Relaxed structures: ZrV19Mo4Si8

A second Zr atom was put on V sites at different distances from the first, in Zr-doped V5MoSi2. All runs used one cell of 32 atoms, in which the atoms and the lattice relaxed.

ZrV19Mo4Si8 (I-4m2), relaxed in r2SCAN:
{"group": "I-4m2", "cell": {"a": 9.482, "c": 9.523}, "sites": [["Mo", "2c", 0, 0.5, 0.25], ["Mo", "2d", 0, 0.5, 0.75], ["Mo", "4e", 0, 0, 0.2557], ["Si", "8i", 0, 0.2505, 0.6219], ["Si", "8i", 0, 0.2576, 0.1243], ["V", "2b", 0, 0, 0.5], ["V", "4f", 0, 0.5, 0.5022], ["V", "16j", 0.1256, 0.2495, 0.3754], ["V", "16j", 0.1291, 0.2535, 0.8725], ["Zr", "2a", 0, 0, 0]]}

ZrV19Mo4Si8 (I-4m2), relaxed in PBEsol:
{"group": "I-4m2", "cell": {"a": 9.413, "c": 9.493}, "sites": [["Mo", "2c", 0, 0.5, 0.25], ["Mo", "2d", 0, 0.5, 0.75], ["Mo", "4e", 0, 0, 0.2558], ["Si", "8i", 0, 0.2505, 0.6218], ["Si", "8i", 0, 0.2573, 0.1244], ["V", "2b", 0, 0, 0.5], ["V", "4f", 0, 0.5, 0.502], ["V", "16j", 0.1253, 0.2497, 0.3754], ["V", "16j", 0.1287, 0.2534, 0.8722], ["Zr", "2a", 0, 0, 0]]}

ZrV9Mo2Si4 (P1), close pair, relaxed in r2SCAN:
32
Lattice="4.7461 4.7729 4.7947 -4.7513 4.7913 -4.8079 -4.7555 -4.7862 4.8171" pbc="T T T"
Mo -4.77 4.764 -2.322
V -2.415 1.23 -1.225
Si -4.748 2.385 -1.186
V -2.385 3.586 -1.19
V -2.367 5.964 -1.164
V -0.029 4.822 0.011
Si -7.044 -0.091 1.205
Si -2.457 -0.017 1.2
V -5.836 2.399 1.209
V -3.575 2.387 1.203
V -1.33 2.426 1.249
Si -2.385 4.802 1.162
V -1.234 7.146 1.217
V 1.206 7.139 1.221
Mo -4.747 4.771 2.349
Mo -4.748 0.008 2.414
Mo -0.019 4.79 2.409
Si -4.767 -2.326 3.525
V -2.334 5.995 3.504
V -2.365 -1.194 3.56
V -2.384 1.197 3.605
Si -4.753 2.323 3.639
V -2.353 3.556 3.571
V 2.359 3.562 3.625
Si -0.015 2.392 3.687
V -0.004 0.004 4.81
V -0.003 4.77 4.781
Zr 4.725 4.767 4.79
Zr -3.518 -2.387 6.021
Si -2.371 0.079 5.978
V -1.195 2.379 5.995
V 1.193 2.379 5.989

ZrV9Mo2Si4 (P1), close pair, relaxed in PBEsol:
32
Lattice="4.717 4.7385 4.7759 -4.7206 4.753 -4.7868 -4.7261 -4.7494 4.7958" pbc="T T T"
Mo -4.74 4.728 -2.315
V -2.398 1.219 -1.224
Si -4.719 2.368 -1.179
V -2.368 3.561 -1.188
V -2.351 5.915 -1.162
V -0.026 4.783 0.009
Si -7.003 -0.088 1.198
Si -2.439 -0.017 1.196
V -5.801 2.376 1.204
V -3.549 2.371 1.195
V -1.314 2.403 1.245
Si -2.367 4.763 1.159
V -1.223 7.092 1.217
V 1.197 7.087 1.218
Mo -4.716 4.737 2.34
Mo -4.718 0.006 2.404
Mo -0.018 4.757 2.401
Si -4.738 -2.311 3.513
V -2.32 5.946 3.494
V -2.353 -1.18 3.551
V -2.37 1.186 3.594
Si -4.723 2.307 3.62
V -2.34 3.531 3.561
V 2.344 3.539 3.605
Si -0.016 2.375 3.672
V -0.003 0.004 4.79
V -0.002 4.736 4.765
Zr 4.695 4.733 4.77
Zr -3.503 -2.368 5.995
Si -2.354 0.077 5.954
V -1.185 2.363 5.972
V 1.185 2.363 5.966

ZrV9Mo2Si4 (P1), far pair, relaxed in r2SCAN:
32
Lattice="4.7643 4.7932 4.8038 -4.7393 4.7836 -4.819 -4.7607 -4.8084 4.8154" pbc="T T T"
Si -4.767 2.377 -1.258
V -2.372 3.603 -1.253
V -2.36 5.988 -1.216
Zr -0.029 0.019 -0.005
V 0.021 4.796 0.011
Si -2.445 -0.161 1.224
Si -7.07 -0.031 1.194
V -6.025 2.395 1.209
Zr -3.502 2.357 1.182
V 1.21 2.418 1.234
Si -2.335 4.857 1.158
V -1.19 7.143 1.215
V -1.07 2.515 1.257
Mo -4.764 -0.034 2.417
Mo 0.027 4.782 2.409
Mo 0.002 0.005 2.478
V 2.375 6.008 3.469
Si -4.753 -2.336 3.586
V -2.386 -1.218 3.637
V -2.304 3.571 3.623
V 2.333 3.57 3.573
V -2.318 5.991 3.57
V -2.334 1.172 3.653
Si -4.752 2.299 3.672
Si 0.018 2.39 3.658
V -0.022 0.021 4.807
V -0.011 4.732 4.783
Si -2.391 -0.002 5.971
V -3.523 2.341 6.024
V -1.202 2.388 5.993
V 1.191 2.354 5.998
Mo -0.02 0.016 7.159

ZrV9Mo2Si4 (P1), far pair, relaxed in PBEsol:
32
Lattice="4.7319 4.7529 4.7834 -4.7132 4.7463 -4.7954 -4.7297 -4.7649 4.7931" pbc="T T T"
Si -4.741 2.362 -1.252
V -2.352 3.574 -1.243
V -2.356 5.937 -1.205
Zr -0.02 0.016 -0.003
V 0.018 4.754 0.014
Si -2.422 -0.139 1.217
Si -7.026 -0.028 1.19
Zr -3.501 2.35 1.176
V -5.985 2.372 1.204
V 1.203 2.399 1.225
Si -2.324 4.818 1.158
V -1.185 7.088 1.211
V -1.074 2.471 1.251
Mo -4.734 -0.031 2.407
Mo 0.023 4.746 2.398
Mo 0.005 0.005 2.46
V 2.353 5.96 3.469
Si -4.723 -2.318 3.573
V -2.369 -1.201 3.614
V -2.333 1.166 3.633
Si 0.014 2.373 3.64
V -2.294 3.544 3.604
V 2.327 3.538 3.563
V -2.317 5.948 3.554
Si -4.73 2.285 3.656
V -0.024 0.028 4.784
V -0.011 4.698 4.762
Si -2.374 -0.002 5.948
V -3.505 2.329 5.998
V 1.178 2.345 5.973
V -1.19 2.368 5.97
Mo -0.019 0.021 7.131
